Relaxed structures: Sc2NbB6

In Sc2NbB6, every Nb atom was replaced by Ti, Mo or W. Each began in the structure of Sc2NbB6, and the atoms and the lattice relaxed within its symmetry.

Sc2NbB6 (P6/mmm), relaxed in LDA (GPAW):
{"group": "P6/mmm", "cell": {"a": 5.326, "c": 3.365}, "sites": [["B", "6k", 0, 0.3312, 0.5], ["Nb", "1a", 0, 0, 0], ["Sc", "2c", "1/3", "2/3", 0]]}

Sc2NbB6 (P6/mmm), relaxed in TM (VASP):
{"group": "P6/mmm", "cell": {"a": 5.384, "c": 3.408}, "sites": [["B", "6k", 0, 0.331, 0.5], ["Nb", "1a", 0, 0, 0], ["Sc", "2c", "1/3", "2/3", 0]]}

Sc2TiB6 (P6/mmm), relaxed in LDA (GPAW):
{"group": "P6/mmm", "cell": {"a": 5.306, "c": 3.346}, "sites": [["B", "6k", 0, 0.3287, 0.5], ["Sc", "2c", "1/3", "2/3", 0], ["Ti", "1a", 0, 0, 0]]}

Sc2TiB6 (P6/mmm), relaxed in TM (VASP):
{"group": "P6/mmm", "cell": {"a": 5.366, "c": 3.392}, "sites": [["B", "6k", 0, 0.3284, 0.5], ["Sc", "2c", "1/3", "2/3", 0], ["Ti", "1a", 0, 0, 0]]}

Sc2MoB6 (P6/mmm), relaxed in PBEsol (VASP):
{"group": "P6/mmm", "cell": {"a": 5.329, "c": 3.354}, "sites": [["B", "6k", 0, 0.3297, 0.5], ["Mo", "1a", 0, 0, 0], ["Sc", "2c", "1/3", "2/3", 0]]}

Sc2MoB6 (P6/mmm), relaxed in LDA (GPAW):
{"group": "P6/mmm", "cell": {"a": 5.281, "c": 3.322}, "sites": [["B", "6k", 0, 0.3299, 0.5], ["Mo", "1a", 0, 0, 0], ["Sc", "2c", "1/3", "2/3", 0]]}

Sc2MoB6 (P6/mmm), relaxed in TM (VASP):
{"group": "P6/mmm", "cell": {"a": 5.335, "c": 3.373}, "sites": [["B", "6k", 0, 0.3296, 0.5], ["Mo", "1a", 0, 0, 0], ["Sc", "2c", "1/3", "2/3", 0]]}

Sc2WB6 (P6/mmm), relaxed in PBEsol (VASP):
{"group": "P6/mmm", "cell": {"a": 5.329, "c": 3.342}, "sites": [["B", "6k", 0, 0.3298, 0.5], ["Sc", "2c", "1/3", "2/3", 0], ["W", "1a", 0, 0, 0]]}

Sc2WB6 (P6/mmm), relaxed in LDA (GPAW):
{"group": "P6/mmm", "cell": {"a": 5.281, "c": 3.311}, "sites": [["B", "6k", 0, 0.3299, 0.5], ["Sc", "2c", "1/3", "2/3", 0], ["W", "1a", 0, 0, 0]]}

Sc2WB6 (P6/mmm), relaxed in TM (VASP):
{"group": "P6/mmm", "cell": {"a": 5.333, "c": 3.356}, "sites": [["B", "6k", 0, 0.3297, 0.5], ["Sc", "2c", "1/3", "2/3", 0], ["W", "1a", 0, 0, 0]]}
